Monoclinic Ir2As2TeSe from first principles

Ir2As2TeSe was derived from IrAsTe (P213) by replacing 50% of the Te by Se in an ordered pattern.

Method
We optimised the atoms and lattice with plane-wave HSE06 in VASP, keeping the symmetry. For comparison we relaxed it with r2SCAN (VASP).

Computing times, on virtual CPUs of a shared Intel Xeon server
Method | k-points | One run
HSE06 (VASP) | 2×2×2 | 7.4 min on 6 CPUs
r2SCAN (VASP) | 4×4×4 | 2.8 min on 2 CPUs
MS2 (VASP) | 4×4×4 | 3.8 min on 2 CPUs
SCAN0 (VASP) | 3×3×3 | 6.7 min on 16 CPUs
One run is the wall time to compute the 12-atom cell from scratch, at fixed geometry with those k-points, plus any analysis of its bands, orbitals and charges, which differs between methods. Semilocal runs correct the energies, forces and stresses of HSE06 (VASP) for a coarse k-mesh, and a single run's time leaves them out.

Spin-orbit coupling is left out of the properties listed below, though the crystal holds Ir and Te. Optical values are for the mean permittivity over polarisations, from direct transitions, broadened by 0.1 eV or more, and lack excitons, local fields and phonons. They have a k-mesh of their own (6×6×6), which can leave them a few per cent off. For HSE06 they come from its own bands, often on a coarser mesh. The onset of absorption is not the band gap. In tests on known crystals, it was typically 23% too low in PBEsol and 8% too low in r2SCAN, but 9% too high with the hybrid HSE06. The HSE06 k-mesh is coarse, which can put its gap about 0.1 eV off.

Structure
The crystal is monoclinic (P21). Its primitive cell in POSCAR format:
Ir2As2TeSe
1.0
6.061 0.0467 0
0.0467 6.0583 0
0 0 6.0606
As Se Te Ir
4 2 2 4
Direct
0.6153 0.6179 0.6187
0.8847 0.3821 0.1187
0.1257 0.8762 0.3773
0.3743 0.1238 0.8773
0.3829 0.3831 0.3829
0.1171 0.6169 0.8829
0.8793 0.1203 0.6198
0.6207 0.8797 0.1198
0.0115 0.0056 0.0085
0.4885 0.9944 0.5085
0.5041 0.4904 0.9928
0.9959 0.5096 0.4928

Properties
Property | Method and value
Band gap (eV) | HSE06 gives 1.72, r2SCAN gives 1.18
Formation energy (eV/atom) | HSE06 gives −0.678, r2SCAN gives −0.546
Volume per atom (Å³) | HSE06 gives 18.54, r2SCAN gives 18.90
Onset of strong absorption (10 per μm), in eV | HSE06 gives 2.59, r2SCAN gives 2.02

In HSE06 the gap is indirect; the conduction edge is mainly As p and Se p. Local-orbital vdW-DF2 in the program SIESTA disagrees on the volume per atom, giving 21.52 Å³. SCAN0 typically makes a semiconductor's gap 0.7 eV too wide. The hybrid SCAN0 in the program VASP disagrees on the band gap, giving 2.49 eV.

Stability
At 0 K, PBEsol in the program VASP finds no imaginary vibration at the zone centre. Its HSE06 energy of mixing from IrAsTe and IrAsSe in the P213 structure is +29 meV/atom.